Relaxed structures from a DFT study of Ba on In's site in In2O3 (Ia-3)

They can include metastable forms and reference structures, such as a clean host or a free molecule. Learned potentials proposed many of the starting structures, and made any amorphous part.

A periodic cell (BaIn31O48, charge -1), relaxed in r2SCAN:
80
Lattice="0 0 -10.1568 0 10.1568 0 10.1568 0 0" pbc="T T T"
In 7.627 7.306 -10.128
In 2.57 7.889 -10.11
Ba 0.295 0.293 -9.863
O 3.556 1.316 -9.185
O 6.455 3.747 -9.196
O 1.411 6.314 -9.203
O 8.633 8.767 -9.024
O 0.971 3.556 -8.842
O 6.058 6.491 -8.798
O 4.2 8.716 -8.821
O 6.314 0.955 -8.745
O 3.741 4.117 -8.742
O 8.805 5.988 -8.722
O 8.831 1.73 -8.601
O 1.557 8.83 -8.427
In 5.049 2.528 -7.977
In 10.106 7.555 -7.92
In 7.889 0.047 -7.586
In 2.179 5.049 -7.63
In 7.258 5.05 -7.616
In 2.954 10.096 -7.559
In 5.109 7.607 -7.261
In 10.096 2.598 -7.203
O 1.315 0.972 -6.601
O 3.736 6.029 -6.519
O 6.418 9.189 -6.468
O 4.117 1.415 -6.416
O 6.028 3.638 -6.42
O 8.786 4.159 -6.439
O 0.96 6.455 -6.41
O 9.17 8.727 -6.381
O 8.715 1.335 -5.957
O 1.414 3.741 -6.04
O 6.514 6.412 -6.029
O 3.718 8.787 -5.998
In 5.108 -0.001 -5.057
In 2.528 2.18 -5.108
In 5.075 5.076 -5.081
In 2.54 7.258 -5.107
In 7.632 7.965 -5.05
In 0 10.137 -5.104
In 7.606 2.896 -5.047
In -0.001 5.1 -5.049
O 1.435 8.806 -4.169
O 6.49 1.359 -4.098
O 3.637 3.737 -4.128
O 8.741 6.435 -4.081
O 0.954 1.411 -3.843
O 3.747 0.961 -3.701
O 9.188 3.688 -3.739
O 1.359 6.059 -3.666
O 4.127 6.515 -3.744
O 6.076 8.741 -3.722
O 6.412 4.128 -3.643
O 8.84 9.184 -3.623
In 5.05 2.541 -2.899
In 0.029 7.627 -2.851
In 2.896 5.11 -2.55
In 2.236 10.105 -2.602
In 7.306 0.029 -2.53
In 7.964 5.107 -2.525
In 0.047 2.57 -2.267
In 5.107 7.633 -2.192
O 8.767 1.133 -1.523
O 5.988 1.436 -1.351
O 4.158 3.718 -1.37
O 1.335 4.2 -1.442
O 6.434 6.076 -1.416
O 1.133 8.633 -1.39
O 3.775 9.171 -1.43
O 1.729 1.556 -1.326
O 9.184 6.534 -1.317
O 8.726 3.776 -0.987
O 3.688 6.418 -0.968
O 6.534 8.841 -0.973
In 7.555 2.237 -0.051
In 2.598 2.954 -0.061
In 5.054 0.001 -0.02
In 5.1 5.108 -0.001
In 10.137 5.054 0

A periodic cell (BaIn31O48, charge +1, atomic moments summing to 1.7 μB), relaxed in r2SCAN:
80
Lattice="0 0 -10.1568 0 10.1568 0 10.1568 0 0" pbc="T T T"
Ba 0.063 0.064 -10.095
In 7.585 7.248 -10.146
In 2.616 7.868 -10.12
O 3.594 1.319 -9.195
O 6.465 3.758 -9.184
O 1.415 6.363 -9.178
O 8.586 8.724 -8.985
O 0.963 3.594 -8.84
O 6.03 6.492 -8.808
O 4.148 8.725 -8.809
O 6.363 0.981 -8.744
O 8.939 1.61 -8.696
O 3.736 4.11 -8.736
O 8.798 6.005 -8.735
O 1.462 8.94 -8.549
In 5.051 2.542 -7.962
In 10.102 7.527 -7.881
In 2.196 5.052 -7.617
In 7.25 5.069 -7.607
In 2.928 10.136 -7.574
In 7.868 0.039 -7.542
In 5.084 7.599 -7.258
In 10.135 2.585 -7.229
O 1.318 0.964 -6.564
O 8.799 4.135 -6.487
O 3.736 6.032 -6.513
O 6.393 9.176 -6.473
O 4.11 1.423 -6.422
O 6.031 3.646 -6.422
O 0.975 6.467 -6.4
O 9.166 8.734 -6.38
O 8.724 1.35 -6.011
O 1.422 3.737 -6.048
O 6.507 6.416 -6.037
O 3.671 8.801 -6.024
In 5.082 -0.001 -5.077
In 2.54 2.197 -5.107
In 7.598 2.901 -5.074
In 5.075 5.076 -5.083
In 10.155 5.083 -5.076
In 2.551 7.252 -5.09
In 7.612 7.956 -5.056
In 10.153 10.151 -5.088
O 1.423 8.799 -4.154
O 6.491 1.351 -4.128
O 3.645 3.737 -4.127
O 8.732 6.423 -4.107
O 0.98 1.415 -3.796
O 9.175 3.687 -3.765
O 3.758 0.976 -3.692
O 6.415 4.122 -3.652
O 1.351 6.031 -3.667
O 4.121 6.508 -3.743
O 6.051 8.733 -3.736
O 8.833 9.19 -3.613
In 5.069 2.553 -2.907
In 0.012 7.586 -2.91
In 7.247 0.013 -2.573
In 2.9 5.085 -2.56
In 2.278 10.104 -2.632
In 7.955 5.103 -2.546
In 0.038 2.617 -2.291
In 5.102 7.613 -2.203
O 8.723 1.174 -1.571
O 6.003 1.423 -1.359
O 4.134 3.672 -1.359
O 1.349 4.148 -1.434
O 6.422 6.052 -1.426
O 1.173 8.588 -1.435
O 3.777 9.167 -1.424
O 9.189 6.546 -1.325
O 1.609 1.462 -1.219
O 8.734 3.779 -0.992
O 3.685 6.394 -0.983
O 6.544 8.834 -0.968
In 7.526 2.278 -0.056
In 2.583 2.929 -0.023
In 5.081 5.082 -0.004
In 10.151 5.071 -0.005
In 5.07 10.153 -0.008

A periodic cell (BaIn31O48, charge +3, atomic moments summing to 1.7 μB), relaxed in r2SCAN:
80
Lattice="0 0 -10.1568 0 10.1568 0 10.1568 0 0" pbc="T T T"
In 5.148 5.098 -10.154
In 7.491 2.3 -10.106
In 10.144 4.991 -10.148
In 7.624 7.297 -10.124
In 2.779 7.746 -9.886
Ba 0.553 0.532 -9.562
O 3.515 1.288 -9.202
O 6.47 3.792 -9.152
O 1.448 6.25 -9.203
O 8.672 8.831 -8.969
O 0.967 3.489 -8.859
O 8.817 5.995 -8.771
O 6.071 6.516 -8.8
O 4.28 8.746 -8.754
O 6.256 0.995 -8.738
O 3.759 4.128 -8.731
O 8.816 1.703 -8.634
O 1.597 8.789 -8.488
In 0.016 7.476 -7.956
In 5.013 2.558 -7.934
In 7.801 0.121 -7.558
In 2.201 5.015 -7.591
In 7.26 5.074 -7.599
In 2.996 10.075 -7.51
In 10.076 2.632 -7.178
In 5.097 7.568 -7.219
O 1.289 0.928 -6.66
O 3.721 6.028 -6.492
O 9.148 8.704 -6.518
O 6.395 9.179 -6.467
O 4.107 1.406 -6.398
O 6.029 3.627 -6.41
O 8.78 4.171 -6.445
O 0.964 6.477 -6.383
O 8.716 1.339 -5.989
O 1.41 3.734 -6.04
O 6.478 6.375 -6.037
O 3.667 8.779 -5.938
In 0.01 10.149 -5.156
In 2.563 2.206 -5.134
In 7.596 2.89 -5.065
In 5.06 5.041 -5.077
In 10.149 5.099 -5.064
In 7.553 7.904 -5.115
In 5.098 10.149 -5.055
In 2.532 7.242 -5.05
O 6.522 1.322 -4.104
O 3.641 3.718 -4.108
O 8.667 6.384 -4.107
O 0.988 1.413 -3.897
O 1.374 8.787 -3.95
O 8.742 9.158 -3.861
O 3.816 0.977 -3.658
O 9.208 3.665 -3.749
O 4.114 6.484 -3.725
O 5.997 8.68 -3.725
O 6.428 4.101 -3.647
O 1.324 6.06 -3.642
In 10.039 7.576 -2.975
In 5.116 2.544 -2.892
In 2.275 0.063 -2.638
In 2.923 5.092 -2.568
In 7.224 10.069 -2.627
In 7.966 5.044 -2.527
In 0.223 2.677 -2.353
In 5.077 7.584 -2.184
O 9.21 0.463 -1.679
O 10.063 9.572 -1.649
O 6.208 1.389 -1.374
O 4.226 3.686 -1.358
O 1.388 4.234 -1.425
O 6.498 6.065 -1.41
O 1.721 1.587 -1.32
O 9.265 6.564 -1.305
O 3.51 9.099 -1.318
O 8.801 3.559 -1.052
O 3.732 6.385 -0.958
O 6.482 8.829 -0.966
In 2.659 2.998 -0.055
In 5.021 0.02 -0.026

A periodic cell (BaIn31O48, atomic moments summing to 0.9 μB), relaxed in r2SCAN:
80
Lattice="0 0 -10.1568 0 10.1568 0 10.1568 0 0" pbc="T T T"
In 7.627 7.309 -10.125
In 2.588 7.88 -10.125
Ba 0.274 0.275 -9.883
O 3.546 1.305 -9.203
O 6.453 3.748 -9.192
O 1.42 6.317 -9.192
O 8.64 8.775 -9.01
O 0.954 3.545 -8.852
O 6.06 6.493 -8.8
O 4.19 8.721 -8.82
O 6.319 0.965 -8.737
O 3.733 4.111 -8.744
O 8.809 5.989 -8.721
O 8.819 1.716 -8.619
O 1.539 8.821 -8.44
In 5.04 2.539 -7.969
In 10.085 7.54 -7.895
In 7.881 0.031 -7.568
In 2.187 5.04 -7.618
In 7.256 5.055 -7.61
In 2.958 10.096 -7.556
In 5.109 7.6 -7.26
In 10.095 2.601 -7.198
O 1.305 0.955 -6.611
O 3.738 6.028 -6.518
O 6.411 9.186 -6.466
O 4.111 1.412 -6.424
O 6.028 3.639 -6.419
O 8.789 4.153 -6.445
O 0.964 6.453 -6.409
O 9.17 8.726 -6.366
O 8.72 1.336 -5.968
O 1.412 3.733 -6.046
O 6.517 6.415 -6.027
O 3.712 8.789 -6.004
In 2.538 2.188 -5.116
In 5.08 5.08 -5.077
In 2.546 7.256 -5.103
In 10.153 10.137 -5.095
In 5.107 10.155 -5.055
In 7.6 2.897 -5.048
In 10.155 5.102 -5.05
In 7.629 7.962 -5.04
O 1.435 8.809 -4.169
O 6.491 1.357 -4.097
O 3.638 3.739 -4.129
O 8.745 6.438 -4.076
O 0.964 1.42 -3.838
O 3.747 0.965 -3.704
O 9.185 3.692 -3.746
O 1.357 6.059 -3.665
O 4.129 6.517 -3.742
O 6.081 8.746 -3.719
O 6.415 4.13 -3.64
O 8.848 9.188 -3.611
In 5.053 2.547 -2.901
In 0.033 7.627 -2.848
In 2.897 5.109 -2.556
In 2.261 10.084 -2.618
In 7.309 0.033 -2.531
In 7.961 5.117 -2.528
In 0.03 2.588 -2.277
In 5.117 7.629 -2.196
O 8.773 1.149 -1.52
O 4.153 3.712 -1.368
O 1.336 4.187 -1.437
O 6.438 6.082 -1.411
O 1.148 8.639 -1.382
O 3.79 9.17 -1.431
O 5.987 1.435 -1.348
O 1.717 1.537 -1.335
O 9.188 6.547 -1.309
O 8.726 3.792 -0.986
O 3.691 6.412 -0.972
O 6.546 8.849 -0.969
In 7.539 2.263 -0.074
In 2.601 2.959 -0.06
In 5.101 5.107 -0.002
In 10.137 5.062 -0.004
In 5.062 10.153 -0.021

A periodic cell (BaIn31O48, charge +2, atomic moments summing to 0.9 μB), relaxed in r2SCAN:
80
Lattice="0 0 -10.1568 0 10.1568 0 10.1568 0 0" pbc="T T T"
In 5.156 5.105 -10.151
In 7.505 2.285 -10.085
In 10.137 5.002 -10.136
In 7.638 7.341 -10.129
In 2.771 7.747 -9.872
Ba 0.559 0.506 -9.577
O 3.522 1.29 -9.192
O 6.469 3.786 -9.151
O 1.435 6.263 -9.204
O 8.716 8.831 -9.114
O 0.967 3.495 -8.855
O 8.812 5.983 -8.764
O 6.074 6.523 -8.801
O 6.276 0.974 -8.726
O 3.763 4.124 -8.72
O 4.278 8.741 -8.748
O 8.838 1.693 -8.632
O 1.604 8.783 -8.455
In 5.029 2.542 -7.934
In 10.1 7.547 -7.944
In 7.878 0.01 -7.621
In 2.186 5.028 -7.599
In 7.26 5.078 -7.601
In 2.988 10.078 -7.502
In 10.075 2.615 -7.178
In 5.105 7.57 -7.213
O 1.289 0.93 -6.653
O 3.719 6.03 -6.494
O 6.401 9.179 -6.484
O 4.105 1.409 -6.394
O 6.025 3.628 -6.407
O 8.774 4.157 -6.45
O 0.953 6.476 -6.407
O 9.185 8.709 -6.419
O 8.709 1.326 -5.994
O 1.409 3.734 -6.047
O 6.488 6.381 -6.03
O 3.663 8.782 -5.934
In 2.553 2.202 -5.138
In 7.598 2.871 -5.071
In 5.061 5.046 -5.078
In 10.139 5.099 -5.083
In 2.511 7.246 -5.064
In 7.59 7.927 -5.126
In 5.107 10.147 -5.066
In 10.136 10.131 -5.134
O 6.518 1.318 -4.095
O 3.639 3.716 -4.109
O 8.665 6.372 -4.113
O 0.988 1.412 -3.896
O 1.376 8.778 -3.928
O 9.21 3.663 -3.751
O 8.711 9.14 -3.77
O 3.821 0.972 -3.656
O 6.431 4.096 -3.651
O 1.318 6.049 -3.657
O 4.099 6.479 -3.728
O 5.976 8.676 -3.742
In 10.03 7.566 -2.973
In 5.117 2.545 -2.89
In 2.27 0.072 -2.632
In 2.916 5.095 -2.568
In 7.199 10.056 -2.609
In 7.967 5.043 -2.524
In 0.232 2.692 -2.349
In 5.06 7.585 -2.191
O 9.241 0.513 -1.712
O 10.114 9.629 -1.717
O 6.218 1.401 -1.364
O 4.228 3.688 -1.355
O 1.387 4.252 -1.415
O 6.503 6.073 -1.408
O 1.738 1.61 -1.32
O 9.265 6.542 -1.32
O 3.472 9.102 -1.301
O 8.801 3.555 -1.045
O 3.731 6.385 -0.952
O 6.41 8.828 -0.987
In 5.021 0.021 -0.007
In 2.661 3.004 -0.041

A periodic cell (BaIn31O48, charge +2, atomic moments summing to 2.6 μB), relaxed in r2SCAN:
80
Lattice="0 0 -10.1568 0 10.1568 0 10.1568 0 0" pbc="T T T"
In 7.579 7.244 -10.15
Ba 0.055 0.056 -10.102
In 2.624 7.859 -10.123
O 3.596 1.317 -9.196
O 6.464 3.76 -9.179
O 1.41 6.369 -9.176
O 8.593 8.72 -8.985
O 0.961 3.595 -8.842
O 6.031 6.495 -8.808
O 4.143 8.726 -8.809
O 6.368 0.982 -8.747
O 8.938 1.603 -8.693
O 3.735 4.113 -8.736
O 8.799 6.009 -8.736
O 1.464 8.941 -8.556
In 5.048 2.548 -7.958
In 10.104 7.519 -7.869
In 2.199 5.048 -7.611
In 7.249 5.072 -7.603
In 2.933 10.14 -7.567
In 7.86 0.035 -7.533
In 5.081 7.594 -7.255
In 10.138 2.591 -7.225
O 1.316 0.963 -6.563
O 8.799 4.135 -6.489
O 3.736 6.032 -6.513
O 6.391 9.172 -6.473
O 4.112 1.424 -6.422
O 6.032 3.647 -6.422
O 0.979 6.466 -6.399
O 9.164 8.738 -6.383
O 8.725 1.35 -6.014
O 1.422 3.737 -6.046
O 6.506 6.415 -6.037
O 3.669 8.801 -6.024
In 2.546 2.201 -5.11
In 7.594 2.904 -5.076
In 5.076 5.077 -5.083
In 10.154 5.083 -5.076
In 2.555 7.25 -5.087
In 7.607 7.951 -5.053
In 5.082 10.156 -5.077
In 10.152 10.151 -5.087
O 1.422 8.8 -4.15
O 6.493 1.351 -4.127
O 3.646 3.737 -4.127
O 8.732 6.422 -4.109
O 0.982 1.411 -3.79
O 9.171 3.686 -3.767
O 3.76 0.98 -3.693
O 6.415 4.122 -3.651
O 1.351 6.032 -3.665
O 4.121 6.508 -3.744
O 6.049 8.732 -3.736
O 8.835 9.192 -3.614
In 5.071 2.557 -2.909
In 0.008 7.58 -2.915
In 7.243 0.008 -2.579
In 2.903 5.082 -2.565
In 7.951 5.106 -2.551
In 2.288 10.106 -2.641
In 0.035 2.625 -2.299
In 5.105 7.607 -2.208
O 8.719 1.174 -1.564
O 6.008 1.422 -1.358
O 4.134 3.67 -1.358
O 1.35 4.145 -1.433
O 6.422 6.05 -1.427
O 1.175 8.595 -1.439
O 3.775 9.166 -1.42
O 9.191 6.546 -1.323
O 1.602 1.465 -1.218
O 8.739 3.776 -0.993
O 3.686 6.392 -0.988
O 6.543 8.835 -0.967
In 7.518 2.29 -0.054
In 2.59 2.934 -0.019
In 5.082 5.083 -0.004
In 10.151 5.072 -0.006
In 5.071 10.153 -0.007

A periodic cell (BaIn31O48, charge -1), relaxed in r2SCAN:
80
Lattice="0 0 -10.1568 0 10.1568 0 10.1568 0 0" pbc="T T T"
In 7.602 2.182 -10.152
In 5.074 5.084 -10.15
O 3.857 1.479 -9.389
O 6.517 3.735 -9.199
O 1.427 6.354 -9.207
O 8.625 8.798 -9.19
O 4.238 8.489 -9.008
O 1.142 9.011 -8.92
O 9.185 1.416 -8.823
O 0.971 3.624 -8.817
O 8.821 6.011 -8.755
O 6.088 6.452 -8.805
O 6.424 0.953 -8.73
O 3.738 4.135 -8.733
In 5.099 2.558 -7.96
In 10.097 7.573 -7.977
In 7.952 0.001 -7.621
In 2.196 5.08 -7.621
In 7.284 5.078 -7.621
Ba 2.83 10.147 -7.611
In 10.096 2.586 -7.265
In 5.102 7.596 -7.281
O 8.82 4.146 -6.485
O 3.739 6.019 -6.508
O 6.425 9.205 -6.511
O 6.087 3.704 -6.435
O 0.973 6.535 -6.422
O 9.186 8.743 -6.419
O 1.142 1.152 -6.322
O 4.239 1.666 -6.232
O 8.624 1.359 -6.051
O 1.429 3.807 -6.033
O 6.52 6.422 -6.042
O 3.87 8.668 -5.84
In 5.105 0.046 -5.057
In 7.596 2.911 -5.067
In 0.005 5.104 -5.075
In 5.076 5.073 -5.089
In 2.562 7.262 -5.055
In 7.603 7.977 -5.089
In 10.081 0.053 -5.031
In 2.514 2.25 -5.033
O 1.406 8.836 -4.16
O 6.52 1.362 -4.073
O 3.651 3.761 -4.083
O 8.723 6.428 -4.119
O 0.955 1.439 -3.667
O 9.192 3.665 -3.731
O 4.128 6.473 -3.726
O 6.069 8.741 -3.729
O 3.727 0.988 -3.62
O 6.415 4.121 -3.649
O 1.345 6.056 -3.647
O 8.801 9.191 -3.647
In 5.076 2.542 -2.87
In 10.148 7.618 -2.921
In 2.187 0 -2.543
In 7.264 -0.001 -2.54
In 2.89 5.078 -2.541
In 7.961 5.079 -2.542
In 10.148 2.541 -2.165
In 5.076 7.615 -2.212
O 3.726 9.169 -1.464
O 8.801 0.968 -1.436
O 6.066 1.415 -1.353
O 4.127 3.682 -1.355
O 1.345 4.102 -1.436
O 6.414 6.035 -1.434
O 9.192 6.495 -1.353
O 0.955 8.719 -1.418
O 8.723 3.731 -0.966
O 3.651 6.397 -1
O 6.519 8.795 -1.007
O 1.407 1.323 -0.928
In 2.513 7.909 -0.052
In 10.083 10.107 -0.053
In 2.56 2.893 -0.025
In 0.006 5.055 -0.011
In 7.596 7.246 -0.016
In 5.102 10.111 -0.024

A periodic cell (BaIn31O48, charge +1), relaxed in r2SCAN:
80
Lattice="0 0 -10.1568 0 10.1568 0 10.1568 0 0" pbc="T T T"
O 3.846 1.456 -9.392
O 6.537 3.758 -9.195
O 1.417 6.385 -9.193
O 8.692 8.8 -9.189
O 4.184 8.537 -8.928
O 1.215 9.055 -8.903
O 9.199 1.412 -8.816
O 0.985 3.637 -8.815
O 6.063 6.501 -8.81
O 6.432 0.961 -8.729
O 3.75 4.127 -8.74
O 8.807 6.021 -8.749
In 5.121 2.577 -8.002
In 10.107 7.567 -7.955
Ba 2.86 -0.001 -7.609
In 2.207 5.077 -7.618
In 7.288 5.079 -7.616
In 7.968 10.155 -7.617
In 10.107 2.589 -7.278
In 5.119 7.58 -7.231
O 8.812 4.133 -6.49
O 3.75 6.023 -6.497
O 6.43 9.2 -6.5
O 6.066 3.66 -6.424
O 0.983 6.513 -6.419
O 9.198 8.743 -6.414
O 1.198 1.089 -6.337
O 4.187 1.622 -6.3
O 8.695 1.354 -6.04
O 1.419 3.767 -6.04
O 6.536 6.401 -6.038
O 3.841 8.691 -5.846
In 7.622 2.901 -5.057
In 0.004 5.096 -5.07
In 5.091 5.072 -5.069
In 7.625 7.96 -5.075
In 5.122 0.021 -5.028
In 10.092 0.018 -5.005
In 2.507 2.259 -4.99
In 2.554 7.245 -5.042
O 6.528 1.351 -4.094
O 3.666 3.756 -4.087
O 8.735 6.42 -4.11
O 1.425 8.826 -4.133
O 0.96 1.426 -3.68
O 9.203 3.661 -3.734
O 6.429 4.114 -3.652
O 4.134 6.479 -3.723
O 6.087 8.73 -3.718
O 3.741 0.988 -3.638
O 1.351 6.043 -3.645
O 8.812 9.172 -3.632
In 5.099 2.547 -2.87
In 0.002 7.601 -2.902
In 7.284 0 -2.538
In 2.894 5.078 -2.539
In 7.97 5.077 -2.539
In 2.208 10.155 -2.534
In 0.001 2.551 -2.174
In 5.098 7.604 -2.208
O 8.813 0.979 -1.443
O 6.085 1.425 -1.356
O 4.132 3.676 -1.358
O 1.351 4.11 -1.432
O 6.432 6.04 -1.425
O 0.959 8.724 -1.395
O 3.743 9.164 -1.437
O 9.205 6.494 -1.343
O 8.736 3.735 -0.966
O 3.67 6.395 -0.991
O 6.529 8.803 -0.984
O 1.423 1.326 -0.939
In 2.511 7.887 -0.086
In 10.092 10.13 -0.067
In 7.625 2.197 -0.001
In 2.558 2.907 -0.04
In 0.006 5.059 -0.008
In 5.093 5.081 -0.009
In 7.623 7.257 -0.019
In 5.127 10.131 -0.047

A periodic cell (BaIn31O48, charge +3), relaxed in r2SCAN:
80
Lattice="0 0 -10.1568 0 10.1568 0 10.1568 0 0" pbc="T T T"
In 5.162 10.122 -10.154
In 2.541 7.909 -10.131
O 3.98 1.597 -9.534
O 6.548 3.766 -9.211
O 1.427 6.348 -9.19
O 8.612 8.772 -9.155
O 1.02 3.608 -8.871
O 6.051 6.52 -8.871
O 9.254 1.366 -8.825
O 8.812 5.984 -8.76
O 4.064 8.791 -8.807
O 1.125 8.983 -8.841
O 6.485 0.982 -8.707
O 3.762 4.158 -8.738
Ba 2.366 0.65 -8.037
In 5.157 2.594 -7.987
In 10.073 7.512 -7.94
In 2.23 5.06 -7.637
In 7.234 5.121 -7.648
In 7.965 10.128 -7.601
In 9.933 2.75 -7.413
In 5.098 7.656 -7.407
O 8.761 4.184 -6.482
O 3.721 6.22 -6.534
O 6.312 9.209 -6.504
O 4.119 1.624 -6.359
O 6.072 3.699 -6.424
O 0.94 6.378 -6.412
O 9.166 8.724 -6.371
O 8.918 1.357 -6.074
O 1.384 3.493 -6.136
O 6.472 6.466 -6.106
O 3.293 9.088 -5.858
O 2.218 9.995 -5.662
In 5.107 0.141 -5.099
In 7.634 2.903 -5.079
In 5.093 5.143 -5.102
In 2.457 7.184 -5.057
In 10.149 5.016 -5.04
In 7.547 7.938 -5.046
In 2.62 2.263 -4.93
In 10.035 10.092 -4.926
O 6.574 1.37 -4.137
O 3.673 3.847 -4.122
O 8.704 6.386 -4.111
O 1.379 8.737 -4.006
O 0.99 1.365 -3.783
O 4.085 6.57 -3.779
O 5.981 8.79 -3.777
O 9.204 3.609 -3.736
O 6.431 4.14 -3.693
O 3.797 1.037 -3.57
O 1.302 6.009 -3.644
O 8.755 9.118 -3.59
In 5.15 2.602 -2.868
In 10.098 7.544 -2.844
In 7.234 0.006 -2.55
In 2.911 5.142 -2.55
In 2.245 0.01 -2.482
In 7.949 5.047 -2.533
In 0.014 2.501 -2.189
In 5.065 7.647 -2.216
O 8.817 0.948 -1.463
O 1.354 4.105 -1.5
O 6.414 6.065 -1.474
O 6.103 1.443 -1.361
O 4.166 3.756 -1.412
O 0.972 8.684 -1.381
O 3.738 9.181 -1.381
O 9.178 6.465 -1.325
O 8.761 3.711 -0.981
O 3.66 6.436 -0.984
O 6.512 8.814 -1.005
O 1.433 1.306 -0.909
In 2.61 2.995 -0.156
In 10.016 10.02 -0.102
In 7.635 2.194 -0.01
In 0.022 5.055 -0.036
In 5.108 5.1 -0.032
In 7.6 7.251 -0.04

A periodic cell (BaIn31O48, atomic moments summing to 0.9 μB), relaxed in r2SCAN:
80
Lattice="0 0 -10.1568 0 10.1568 0 10.1568 0 0" pbc="T T T"
O 3.848 1.475 -9.391
O 6.526 3.752 -9.202
O 1.414 6.371 -9.202
O 8.66 8.8 -9.191
O 4.194 8.521 -8.959
O 1.177 9.031 -8.907
O 9.191 1.414 -8.822
O 0.973 3.632 -8.819
O 8.805 6.016 -8.752
O 6.062 6.488 -8.808
O 6.426 0.956 -8.733
O 3.738 4.139 -8.74
In 5.108 2.574 -7.999
In 10.094 7.565 -7.965
In 7.958 0 -7.62
In 2.196 5.079 -7.621
In 7.276 5.079 -7.62
Ba 2.84 10.155 -7.616
In 10.093 2.593 -7.277
In 5.108 7.584 -7.239
O 8.806 4.141 -6.489
O 3.738 6.017 -6.501
O 6.426 9.203 -6.505
O 6.063 3.672 -6.432
O 0.974 6.524 -6.422
O 9.191 8.743 -6.418
O 1.173 1.125 -6.336
O 4.197 1.637 -6.278
O 8.661 1.358 -6.047
O 1.416 3.785 -6.039
O 6.527 6.406 -6.038
O 3.851 8.68 -5.845
In 7.605 2.905 -5.065
In -0.001 5.1 -5.075
In 5.078 5.072 -5.08
In 7.613 7.967 -5.082
In 5.108 0.02 -5.038
In 10.082 0.034 -5.02
In 2.497 2.261 -5.004
In 2.555 7.254 -5.048
O 6.512 1.355 -4.092
O 3.655 3.757 -4.09
O 8.725 6.423 -4.116
O 1.41 8.832 -4.146
O 0.949 1.432 -3.678
O 9.193 3.662 -3.735
O 6.419 4.117 -3.654
O 4.127 6.474 -3.724
O 6.076 8.731 -3.721
O 3.728 0.989 -3.634
O 1.343 6.049 -3.648
O 8.801 9.181 -3.64
In 5.082 2.548 -2.872
In 10.149 7.609 -2.913
In 2.191 0 -2.541
In 7.269 0 -2.541
In 2.888 5.078 -2.542
In 7.961 5.078 -2.542
In 10.148 2.547 -2.171
In 5.081 7.61 -2.211
O 8.802 0.974 -1.441
O 6.076 1.426 -1.361
O 4.126 3.683 -1.36
O 1.343 4.107 -1.436
O 6.419 6.041 -1.43
O 0.948 8.724 -1.406
O 3.727 9.169 -1.447
O 9.193 6.496 -1.35
O 8.725 3.734 -0.968
O 3.656 6.4 -0.994
O 6.511 8.803 -0.99
O 1.41 1.326 -0.938
In 2.496 7.894 -0.079
In 10.084 10.122 -0.062
In 7.612 2.191 0
In 2.556 2.902 -0.035
In 5.079 5.084 -0.004
In 10.155 5.058 -0.01
In 7.605 7.254 -0.019
In 5.107 10.139 -0.045

A periodic cell (BaIn31O48, charge +2, atomic moments summing to 0.9 μB), relaxed in r2SCAN:
80
Lattice="0 0 -10.1568 0 10.1568 0 10.1568 0 0" pbc="T T T"
O 3.858 1.493 -9.431
O 6.53 3.762 -9.198
O 8.756 8.794 -9.185
O 1.387 6.603 -9.123
O 4.167 8.49 -8.993
O 9.078 1.48 -8.882
O 0.984 3.713 -8.847
O 3.737 4.157 -8.751
O 6.076 6.503 -8.806
O 6.393 0.95 -8.728
O 8.809 6.005 -8.747
O 0.731 9.673 -8.154
In 5.114 2.596 -8.004
In 10.009 7.518 -7.84
In 7.929 -0.001 -7.618
In 2.211 5.079 -7.618
In 7.273 5.078 -7.618
Ba 3.087 10.154 -7.62
In 10.009 2.638 -7.396
In 5.113 7.56 -7.23
O 0.734 0.487 -7.081
O 8.812 4.152 -6.49
O 3.737 6 -6.485
O 6.393 9.205 -6.506
O 6.077 3.655 -6.43
O 0.984 6.444 -6.389
O 9.078 8.677 -6.354
O 4.165 1.664 -6.245
O 8.757 1.361 -6.052
O 1.388 3.553 -6.113
O 6.532 6.394 -6.038
O 3.856 8.663 -5.807
In 7.629 2.894 -5.072
In 0.02 5.046 -5.055
In 5.119 5.077 -5.073
In 5.127 0.011 -5.006
In 2.576 7.23 -5.019
In 7.581 7.917 -5.025
In 10.033 10.098 -5.007
In 2.601 2.31 -4.935
O 6.545 1.347 -4.11
O 3.702 3.793 -4.075
O 8.761 6.399 -4.095
O 1.409 8.815 -4.092
O 0.986 1.398 -3.852
O 9.222 3.635 -3.751
O 6.46 4.114 -3.659
O 4.16 6.476 -3.718
O 6.092 8.738 -3.704
O 3.76 1.006 -3.6
O 1.363 6.028 -3.637
O 8.818 9.136 -3.578
In 5.139 2.568 -2.864
In 0.021 7.595 -2.861
In 2.216 0 -2.539
In 7.288 0.001 -2.54
In 2.926 5.078 -2.54
In 7.99 5.078 -2.54
In 0.021 2.561 -2.219
In 5.139 7.588 -2.215
O 8.819 1.02 -1.501
O 3.759 9.15 -1.477
O 6.093 1.419 -1.376
O 4.158 3.681 -1.363
O 1.363 4.128 -1.442
O 6.459 6.042 -1.421
O 9.222 6.522 -1.33
O 0.986 8.758 -1.227
O 1.409 1.341 -0.985
O 8.762 3.757 -0.985
O 3.702 6.363 -1.006
O 6.546 8.809 -0.973
In 10.032 0.058 -0.072
In 7.58 2.24 -0.056
In 2.577 2.927 -0.06
In 2.6 7.845 -0.146
In 5.13 10.146 -0.075
In 0.019 5.111 -0.025
In 5.119 5.078 -0.007
In 7.629 7.262 -0.008
